Relaxed structures from a DFT study of Ag on Si's site in SiC (F-43m)

They can include metastable forms and reference structures, such as a clean host or a free molecule. Learned potentials proposed many of the starting structures, and made any amorphous part.

A periodic cell (AgC36Si35, charge +2, net moment 1 μB), relaxed in DD-RSH-CAM:
72
Lattice="0 -4.3567 8.7134 8.7134 0 4.3567 -4.3567 8.7134 0" pbc="T T T"
Ag -4.355 8.708 0.007
C -1.092 3.271 1.092
C 1.246 1.238 1.237
Si 2.219 -0.042 2.216
Si -0.039 2.203 2.216
Si -2.183 4.361 2.189
Si 2.177 4.357 2.177
Si 0.001 6.52 2.175
C 1.09 -1.09 3.277
C -1.101 1.091 3.276
C 3.281 1.098 3.281
C 1.105 3.276 3.275
C -1.087 5.444 3.266
C 3.267 5.447 3.268
C 1.082 7.617 3.265
Si 0.001 4.355 4.346
Si 2.147 6.506 4.335
Si 0.007 0.011 4.357
Si 4.359 -0.009 4.365
Si -2.184 2.187 4.361
Si 2.181 2.181 4.366
Si 6.498 2.206 4.398
Si 4.349 4.363 4.366
Si -2.165 6.536 4.356
C 3.273 -1.091 5.446
C 1.093 1.09 5.444
C -1.068 3.261 5.42
C 3.268 3.272 5.447
C -3.262 5.445 5.434
C 1.088 5.437 5.447
C 5.444 5.449 5.448
C 5.432 1.09 5.453
C 3.11 7.506 5.604
Si 4.365 -2.173 6.529
Si 0.042 -2.145 6.496
Si 2.186 0.006 6.526
Si 0.006 2.179 6.529
Si 4.345 2.186 6.541
Si -2.131 4.379 6.484
Si 2.179 4.351 6.535
Si 6.486 0.019 6.582
Si 4.377 6.508 6.573
C -3.113 3.158 7.468
C 1.096 -1.086 7.622
C 5.417 -1.092 7.649
C -1.077 1.077 7.617
C 3.265 1.088 7.623
C 1.089 3.263 7.62
C 5.444 3.265 7.625
C -1.074 5.444 7.614
C 3.26 5.434 7.638
Si 2.221 -2.153 8.671
Si 6.532 -2.175 8.71
Si 0.008 -0.004 8.718
Si 4.342 0.005 8.714
Si -2.147 2.15 8.736
Si 2.171 2.169 8.703
Si 0.002 4.345 8.7
Si 4.362 4.348 8.713
C 5.434 -3.259 9.792
C 3.278 -1.077 9.818
C 7.612 -1.074 9.789
C 1.091 1.083 9.802
C 5.446 1.088 9.804
C -1.08 3.263 9.8
C 3.264 3.261 9.791
Si 4.358 -2.179 10.895
Si 6.535 0.005 10.894
Si 4.327 2.153 10.863
Si 2.144 4.312 10.854
C 7.478 -3.122 11.826
C 5.435 -1.076 11.975

A periodic cell (AgC36Si35, charge +1), relaxed in DD-RSH-CAM:
72
Lattice="0 -4.3567 8.7134 8.7134 0 4.3567 -4.3567 8.7134 0" pbc="T T T"
C -1.094 3.257 1.089
C 1.289 1.2 1.196
Si 2.238 -0.03 2.202
Si -0.01 2.179 2.185
Si -2.184 4.356 2.182
Si -0.001 6.513 2.176
C 1.092 -1.085 3.263
C -1.094 1.088 3.267
C 3.288 1.093 3.287
C 1.105 3.269 3.263
C -1.094 5.437 3.265
C 3.261 5.462 3.269
C 1.059 7.615 3.263
Si 0.005 4.346 4.338
Si 2.125 6.513 4.335
Si 0.005 0.004 4.356
Si 4.354 -0.005 4.37
Si -2.178 2.189 4.357
Si 2.183 2.178 4.36
Si 6.473 2.207 4.388
Si 4.341 4.376 4.362
Si -2.175 6.532 4.355
C 3.267 -1.094 5.447
C 1.095 1.083 5.444
C -1.061 3.257 5.417
C 3.26 3.277 5.445
C -3.267 5.441 5.447
C 1.072 5.426 5.439
C 5.449 5.455 5.439
C 5.413 1.099 5.463
C 3.072 7.529 5.554
Si 0.016 -2.177 6.533
Si 2.182 -0.003 6.534
Si 0.01 2.172 6.531
Si 4.334 2.192 6.545
Si -2.122 4.367 6.495
Si 2.174 4.359 6.529
Si 0.013 6.541 6.527
Si 4.37 6.538 6.535
Si 6.482 0.027 6.565
C -3.07 3.168 7.515
C 1.103 -1.107 7.628
C -1.054 1.057 7.623
C 3.259 1.091 7.631
C 1.095 3.263 7.619
C 5.438 3.27 7.626
C -1.06 5.446 7.604
C 3.258 5.454 7.621
C 5.42 -1.082 7.652
Si 2.241 -2.164 8.682
Si 6.528 -2.171 8.714
Si 0.017 -0.023 8.72
Si 4.349 0.016 8.723
Si -2.12 2.147 8.727
Si 2.173 2.176 8.714
Si 0.004 4.347 8.697
Ag -4.354 4.356 8.713
Si 4.357 4.36 8.714
C 5.424 -3.261 9.781
C 3.289 -1.071 9.815
C 7.617 -1.085 9.802
C 1.095 1.077 9.803
C 5.453 1.106 9.819
C -1.06 3.255 9.801
C 3.26 3.277 9.804
Si 4.359 -2.175 10.897
Si 2.185 0.002 10.891
Si 6.537 0.005 10.905
Si 4.341 2.187 10.892
Si 2.121 4.332 10.87
C 7.424 -3.154 11.877
C 5.42 -1.06 11.982

A periodic cell (AgC36Si35, net moment 3 μB), relaxed in DD-RSH-CAM:
72
Lattice="0 -4.3567 8.7134 8.7134 0 4.3567 -4.3567 8.7134 0" pbc="T T T"
C -1.088 3.272 1.089
C 1.248 1.241 1.243
Si 2.208 -0.007 2.203
Si -0.001 2.205 2.198
Si -2.176 4.359 2.181
Si 2.179 4.359 2.179
Si 0.003 6.53 2.176
C 1.093 -1.087 3.273
C -1.089 1.101 3.26
C 3.291 1.091 3.291
C 1.098 3.289 3.285
C -1.086 5.446 3.267
C 3.258 5.445 3.271
C 1.083 7.623 3.269
Si 0 0.016 4.344
Si 4.368 0.002 4.371
Si -2.179 2.178 4.359
Si 2.186 2.186 4.36
Si 6.512 2.206 4.365
Si 0.005 4.359 4.357
Si 4.347 4.37 4.361
Si -2.171 6.537 4.356
Si 2.153 6.515 4.351
C 3.269 -1.088 5.449
C 1.093 1.092 5.439
C -1.074 3.264 5.42
C -3.265 5.445 5.44
C 5.447 1.095 5.456
C 3.27 3.272 5.453
C 1.075 5.433 5.453
C 5.447 5.444 5.45
C 3.118 7.475 5.598
Si 0.006 -2.155 6.507
Si 4.357 -2.178 6.535
Si 2.181 0.006 6.531
Si 0 2.175 6.528
Si 4.356 2.185 6.543
Si -2.159 4.358 6.509
Si 2.18 4.357 6.541
Si 6.514 0.008 6.56
Si 4.366 6.513 6.564
C -3.119 3.113 7.474
C 1.1 -1.095 7.616
C 5.423 -1.092 7.638
C -1.067 1.065 7.619
C 3.265 1.091 7.624
C 1.086 3.262 7.619
C 5.451 3.269 7.628
C -1.092 5.443 7.615
C 3.267 5.426 7.65
Ag 0.003 -4.351 8.714
Si 2.205 -2.159 8.704
Si 6.527 -2.178 8.713
Si 0.012 -0.013 8.709
Si 4.353 0.002 8.714
Si -2.153 2.15 8.719
Si 2.173 2.176 8.711
Si 4.357 4.344 8.726
Si -0.012 4.35 8.699
C 5.419 -3.27 9.782
C 3.281 -1.067 9.806
C 7.623 -1.069 9.776
C 1.089 1.083 9.8
C 5.448 1.075 9.786
C -1.086 3.261 9.802
C 3.264 3.256 9.806
Si 4.356 -2.173 10.892
Si 6.534 0 10.889
Si 4.345 2.148 10.873
Si 2.15 4.347 10.866
C 7.467 -3.116 11.825
C 5.424 -1.067 11.982

A periodic cell (AgC36Si35, charge -1, net moment 2 μB), relaxed in DD-RSH-CAM:
72
Lattice="0 -4.3567 8.7134 8.7134 0 4.3567 -4.3567 8.7134 0" pbc="T T T"
C -1.087 3.271 1.085
C 1.25 1.246 1.239
Si 2.198 -0.008 2.202
Si -0.004 2.203 2.195
Si -2.175 4.357 2.177
Si 2.181 4.365 2.187
Si 0.014 6.539 2.185
C 1.092 -1.092 3.271
C -1.088 1.098 3.253
C 3.289 1.09 3.293
C 1.096 3.289 3.283
C -1.083 5.448 3.264
C 3.259 5.448 3.279
C 1.099 7.628 3.276
Si 0.001 0.017 4.334
Si 6.533 2.193 4.335
Si 4.377 0.001 4.369
Ag 8.679 0.002 4.364
Si 2.184 2.186 4.361
Si 0.003 4.359 4.359
Si 4.35 4.37 4.361
Si -2.175 6.537 4.354
Si 2.173 6.526 4.391
C 3.271 -1.089 5.447
C 1.092 1.093 5.439
C 5.461 1.089 5.449
C -1.078 3.262 5.421
C -3.265 5.448 5.435
C 3.271 3.271 5.452
C 1.066 5.423 5.452
C 5.444 5.441 5.458
C 3.142 7.457 5.613
Si -0.011 -2.152 6.501
Si 2.179 0.004 6.53
Si 6.534 -0.027 6.546
Si -0.004 2.176 6.529
Si 4.367 2.179 6.535
Si -2.168 4.362 6.507
Si 2.176 4.354 6.547
Si 0.001 6.533 6.538
Si 4.336 6.51 6.565
C -3.116 3.116 7.472
C 1.095 -1.087 7.611
C 5.414 -1.09 7.643
C -1.072 1.066 7.622
C 3.266 1.094 7.62
C 1.078 3.26 7.625
C 5.452 3.265 7.626
C -1.1 5.441 7.615
C 3.269 5.404 7.666
Si 2.194 -2.159 8.7
Si 6.528 -2.18 8.711
Si 0.012 -0.01 8.71
Si 4.351 -0.001 8.712
Si -2.165 2.153 8.725
Si 2.177 2.18 8.714
Si 6.536 2.175 8.709
Si 4.356 4.34 8.731
Si -0.017 4.355 8.704
C 5.412 -3.271 9.781
C 3.273 -1.064 9.806
C 7.626 -1.054 9.759
C 1.091 1.087 9.802
C 5.444 1.079 9.783
C -1.09 3.26 9.806
C 3.264 3.256 9.812
Si 4.353 -2.171 10.89
Si 6.534 -0.001 10.881
Si 4.343 2.152 10.878
Si 2.169 4.375 10.879
C 7.502 -3.099 11.81
C 5.423 -1.063 11.979

A periodic cell (AgC36Si35, charge -2, net moment 1 μB), relaxed in DD-RSH-CAM:
72
Lattice="0 -4.3567 8.7134 8.7134 0 4.3567 -4.3567 8.7134 0" pbc="T T T"
C -1.09 3.278 1.086
C 1.256 1.246 1.24
Si 2.202 -0.013 2.194
Si -0.008 2.2 2.186
Si -2.178 4.367 2.175
Si 2.192 4.373 2.19
Si 0.014 6.544 2.185
C 1.093 -1.092 3.269
C -1.085 1.099 3.256
C 3.291 1.092 3.29
C 1.101 3.291 3.276
C -1.083 5.452 3.267
C 3.263 5.464 3.279
C 1.095 7.633 3.277
Si 0.004 0.017 4.334
Si 6.529 2.196 4.331
Si 4.377 0.006 4.371
Si -2.171 2.178 4.357
Si 2.187 2.189 4.358
Si 0.008 4.356 4.356
Si 4.348 4.384 4.359
Si -2.18 6.533 4.362
Si 2.178 6.543 4.397
Ag 4.355 8.711 4.354
C 3.273 -1.088 5.448
C 1.099 1.094 5.439
C -1.063 3.269 5.414
C -3.265 5.443 5.444
C 1.069 5.424 5.446
C 5.453 1.097 5.452
C 3.27 3.276 5.453
C 5.447 5.45 5.452
C 3.117 7.476 5.623
Si -0.021 -2.167 6.519
Si 2.182 0.003 6.534
Si 6.531 -0.022 6.544
Si -0.002 2.175 6.531
Si 4.366 2.182 6.535
Si -2.17 4.332 6.522
Si 2.175 4.358 6.546
Si 0.005 6.531 6.541
Si 4.329 6.527 6.549
C -3.091 3.126 7.485
C 1.103 -1.094 7.613
C 5.414 -1.082 7.645
C -1.051 1.053 7.628
C 3.267 1.097 7.626
C 1.083 3.262 7.63
C 5.451 3.269 7.627
C -1.091 5.437 7.611
C 3.271 5.409 7.661
Si 2.2 -2.168 8.697
Si 6.531 -2.174 8.711
Si 0.02 -0.015 8.709
Si 4.356 0 8.717
Si -2.165 2.166 8.692
Si 2.184 2.185 8.724
Si 4.356 4.345 8.736
Si -0.015 4.358 8.706
C 5.417 -3.268 9.779
C 3.275 -1.065 9.806
C 7.634 -1.056 9.76
C 1.096 1.088 9.806
C 5.446 1.076 9.782
C -1.081 3.256 9.803
C 3.27 3.261 9.823
Si 4.36 -2.165 10.892
Si 6.541 0.002 10.884
Si 4.387 2.178 10.899
Si 2.177 4.391 10.895
C 7.48 -3.087 11.835
C 5.415 -1.048 11.985

A periodic cell (AgC36Si35, charge -3), relaxed in DD-RSH-CAM:
72
Lattice="0 -4.3567 8.7134 8.7134 0 4.3567 -4.3567 8.7134 0" pbc="T T T"
C -1.084 3.269 1.092
C 1.256 1.244 1.25
Si 2.184 0.025 2.178
Si 0.035 2.179 2.173
Si -2.175 4.357 2.17
Si 2.19 4.367 2.19
Si 0.001 6.543 2.18
C 1.097 -1.091 3.266
C -1.079 1.099 3.253
C 3.303 1.088 3.303
C 1.099 3.302 3.289
C -1.089 5.447 3.266
C 3.258 5.461 3.274
C 1.087 7.623 3.272
Si 0.002 0.012 4.33
Si 6.539 2.184 4.33
Si 4.38 0.004 4.371
Si -2.166 2.17 4.351
Si 2.189 2.189 4.353
Si 0.004 4.356 4.36
Si 4.347 4.385 4.357
Si -2.186 6.534 4.357
Si 2.176 6.54 4.39
C 3.271 -1.092 5.447
C 1.098 1.089 5.436
C -1.067 3.265 5.416
C -3.266 5.441 5.443
C 5.455 1.094 5.457
C 3.269 3.278 5.456
C 1.056 5.421 5.45
C 5.448 5.447 5.453
C 3.108 7.464 5.608
Si -0.029 -2.181 6.53
Si 2.176 -0.006 6.535
Si 6.542 -0.025 6.535
Si -0.004 2.17 6.527
Si 4.365 2.18 6.534
Si -2.185 4.324 6.535
Si 2.17 4.361 6.545
Si -0.005 6.525 6.544
Si 4.329 6.535 6.539
C -3.108 3.102 7.466
C 1.102 -1.1 7.617
C 5.413 -1.086 7.64
C -1.055 1.052 7.624
C 3.263 1.094 7.62
C 1.078 3.259 7.626
C 5.45 3.267 7.628
C -1.103 5.439 7.617
C 3.269 5.412 7.659
Ag 0.002 -4.352 8.714
Si 2.179 -2.186 8.739
Si 6.523 -2.178 8.711
Si 0.015 -0.021 8.709
Si 4.359 0.001 8.715
Si -2.179 2.174 8.686
Si 2.178 2.18 8.72
Si 4.353 4.343 8.736
Si -0.027 4.357 8.704
C 5.405 -3.273 9.773
C 3.282 -1.051 9.804
C 7.63 -1.062 9.761
C 1.09 1.085 9.805
C 5.446 1.071 9.766
C -1.09 3.258 9.803
C 3.261 3.254 9.812
Si 4.354 -2.164 10.893
Si 6.536 0.003 10.879
Si 4.383 2.176 10.895
Si 2.172 4.385 10.894
C 7.458 -3.105 11.817
C 5.419 -1.048 11.985
